Computed properties of Ag3BSe3 (R-3c)

This crystal was built from Ag3BO3 (R-3c) by replacing O by Se.

Structure relaxed by PBE in the program GPAW. Also run on that structure: the hybrid HSEsol (VASP) and mBJ (VASP).

Computing times, on virtual CPUs of a shared server
Method | k-points | One run
PBE (GPAW) | 3×3×3 | 6.7 min on 8 CPUs
mBJ (VASP) | 3×3×3 | not given
HSEsol (VASP) | 2×2×2 | not given
One run is the wall time to compute the 28-atom cell from scratch, at fixed geometry with those k-points, plus any analysis of its bands, orbitals and charges, which differs between methods.

An atom moved by 1.9 Å as the cell relaxed, so its bonds may not be those that it was built with. The cell's proportions changed by 27% as it relaxed.

Property | Method and value
Band gap (eV) | PBE gives 0.02, HSEsol gives 0.83, mBJ gives 1.14
Formation energy (eV/atom) | PBE gives −0.049
Volume per atom (Å³) | PBE gives 24.15

The PBE gap is so narrow that the bands may be crossed or inverted.

The machine-learned potential SevenNet-0 relaxes the crystal into a higher symmetry, or very nearly so.

data_Ag3BSe3
_symmetry_space_group_name_H-M 'R-3c'
_symmetry_Int_Tables_number 167
_cell_length_a 10.793
_cell_length_b 10.793
_cell_length_c 20.108
_cell_angle_alpha 90
_cell_angle_beta 90
_cell_angle_gamma 120
loop_
_atom_site_label
_atom_site_fract_x
_atom_site_fract_y
_atom_site_fract_z
B1 0 0 0.0952
Se1 0.21 0.0904 0.0997
Ag1 0.0284 0.3758 0.1783

B has 3 Se at 1.97 Å.